Relaxed structures: NiSi2

Biaxial strain was applied to NiSi2 in the (111) plane. Positive strain is tensile. The atoms and the rest of the lattice relaxed, so that the only stress is the imposed one.

NiSi2 (Fm-3m), -1.5% biaxial strain in the (111) plane, relaxed in PBE:
{"group": "R-3m", "cell": {"a": 3.792, "c": 9.553}, "sites": [["Ni", "3a", 0, 0, 0], ["Si", "6c", 0, 0, 0.2476]]}

NiSi2 (Fm-3m), +1.5% biaxial strain in the (111) plane, relaxed in PBE:
{"group": "R-3m", "cell": {"a": 3.907, "c": 9.315}, "sites": [["Ni", "3a", 0, 0, 0], ["Si", "6c", 0, 0, 0.2523]]}

NiSi2 (Fm-3m), +3% biaxial strain in the (111) plane, relaxed in PBE:
{"group": "R-3m", "cell": {"a": 3.965, "c": 9.23}, "sites": [["Ni", "3a", 0, 0, 0], ["Si", "6c", 0, 0, 0.2542]]}

NiSi2 (Fm-3m), +3% biaxial strain in the (111) plane, other dimensions held, relaxed in PBE:
{"group": "R-3m", "cell": {"a": 3.965, "c": 9.429}, "sites": [["Ni", "3a", 0, 0, 0], ["Si", "6c", 0, 0, 0.2525]]}
